Relaxed structures: RuP2

One point defect at a time was put into RuP2: P vacancy; Ru vacancy. The perfect cell has 24 atoms. Its lattice was held, and the atoms relaxed.

A neutral P vacancy in RuP2 (Pnnm), 24-atom cell, relaxed in r2SCAN (VASP):
23
Lattice="-5.1106 0 -5.794 5.1106 0 -5.794 5.1106 -5.8988 0" pbc="T T T"
P 3.649 -4.943 -10.139
Ru 2.552 -2.986 -10.139
P 1.729 -0.729 -10.139
P 0.814 -3.718 -8.658
P 4.276 -2.177 -8.682
Ru -0.016 -0.016 -8.721
P 3.366 -5.179 -7.253
Ru 2.552 -2.965 -7.234
P 1.709 -0.744 -7.125
Ru 5.01 -5.868 -5.888
P 0.842 -3.691 -5.8
P 5.925 -3.718 -5.827
P -0.835 -2.177 -5.803
P 4.285 -2.231 -5.798
Ru 5.095 -0.016 -5.764
P 3.412 -5.159 -4.345
Ru 2.585 -3.035 -4.345
P 0.842 -3.691 -2.891
P 4.285 -2.231 -2.893
Ru 5.01 -5.868 -2.803
P 1.709 -0.744 -1.566
Ru 2.552 -2.965 -1.457
P 3.366 -5.179 -1.438

A neutral P vacancy in RuP2 (Pnnm), 24-atom cell, relaxed in PBEsol (VASP):
23
Lattice="-5.1024 0 -5.723 5.1024 0 -5.723 5.1024 -5.8691 0" pbc="T T T"
P 3.634 -4.911 -10.015
Ru 2.544 -2.961 -10.015
P 1.727 -0.735 -10.015
P 0.815 -3.711 -8.556
P 4.269 -2.157 -8.578
Ru -0.014 -0.02 -8.607
P 3.363 -5.143 -7.158
Ru 2.547 -2.949 -7.146
P 1.706 -0.753 -7.035
Ru 5.012 -5.841 -5.801
P 5.917 -3.711 -5.751
P 0.836 -3.687 -5.728
P -0.833 -2.157 -5.729
P 4.278 -2.212 -5.729
Ru 5.088 -0.02 -5.701
P 3.4 -5.113 -4.292
Ru 2.574 -3.011 -4.292
P 0.836 -3.687 -2.856
P 4.278 -2.212 -2.856
Ru 5.012 -5.841 -2.783
P 1.706 -0.753 -1.549
P 3.363 -5.143 -1.427
Ru 2.547 -2.949 -1.438

A neutral Ru vacancy in RuP2 (Pnnm), 24-atom cell, relaxed in PBEsol (VASP):
{"group": "C2/m", "cell": {"a": 10.205, "b": 11.446, "c": 7.777, "beta": 131.0}, "sites": [["P", "4i", 0.2229, 0, 0.1087], ["P", "4i", 0.2323, 0.5, 0.1346], ["P", "8j", 0.0984, 0.3907, 0.3758], ["P", "8j", 0.1084, 0.1255, 0.3765], ["P", "8j", 0.2347, 0.251, 0.1312], ["Ru", "2c", 0, 0, 0.5], ["Ru", "4g", 0, 0.1246, 0], ["Ru", "4g", 0, 0.3778, 0], ["Ru", "4h", 0, 0.2481, 0.5]]}
